Relaxed structures: YSbS3

In YSbS3, a fraction x of the Sb atoms was replaced by Bi. Every composition used one cell of 10 atoms with 2 of these sites, and the atoms and the lattice relaxed.

YSbS3 (P21/m), relaxed in r2SCAN+SOC:
{"group": "P2_1/m", "cell": {"a": 7.558, "b": 4.012, "c": 7.722, "beta": 94.47}, "sites": [["S", "2e", 0.1292, 0.75, 0.626], ["S", "2e", 0.1878, 0.25, 0.0278], ["S", "2e", 0.4612, 0.75, 0.3328], ["Sb", "2e", 0.4083, 0.75, 0.8212], ["Y", "2e", 0.0843, 0.75, 0.2388]]}

Y2BiSbS6 (Pm), relaxed in PBEsol:
{"group": "Pm", "cell": {"a": 7.451, "b": 4.018, "c": 7.634, "beta": 93.45}, "sites": [["Bi", "1b", 0.412, 0.5, 0.8307], ["S", "1a", 0.1867, 0, 0.025], ["S", "1a", 0.5497, 0, 0.6597], ["S", "1a", 0.8734, 0, 0.3742], ["S", "1b", 0.1187, 0.5, 0.6216], ["S", "1b", 0.4572, 0.5, 0.332], ["S", "1b", 0.8093, 0.5, 0.979], ["Sb", "1a", 0.5949, 0, 0.1777], ["Y", "1a", 0.9134, 0, 0.7565], ["Y", "1b", 0.0848, 0.5, 0.2436]]}

Y2BiSbS6 (Pm), relaxed in r2SCAN+SOC:
{"group": "Pm", "cell": {"a": 7.57, "b": 4.06, "c": 7.773, "beta": 93.56}, "sites": [["Bi", "1b", 0.41, 0.5, 0.8245], ["S", "1a", 0.1852, 0, 0.0277], ["S", "1a", 0.5503, 0, 0.6635], ["S", "1a", 0.8712, 0, 0.3729], ["S", "1b", 0.1195, 0.5, 0.6223], ["S", "1b", 0.4577, 0.5, 0.3284], ["S", "1b", 0.8112, 0.5, 0.9767], ["Sb", "1a", 0.5966, 0, 0.183], ["Y", "1a", 0.9157, 0, 0.7618], ["Y", "1b", 0.0826, 0.5, 0.2393]]}

YBiS3 (P21/m), relaxed in PBEsol:
{"group": "P2_1/m", "cell": {"a": 7.462, "b": 4.074, "c": 7.685, "beta": 92.52}, "sites": [["Bi", "2e", 0.4062, 0.75, 0.8237], ["S", "2e", 0.117, 0.75, 0.6218], ["S", "2e", 0.1889, 0.25, 0.0213], ["S", "2e", 0.4453, 0.75, 0.3353], ["Y", "2e", 0.0842, 0.75, 0.2434]]}
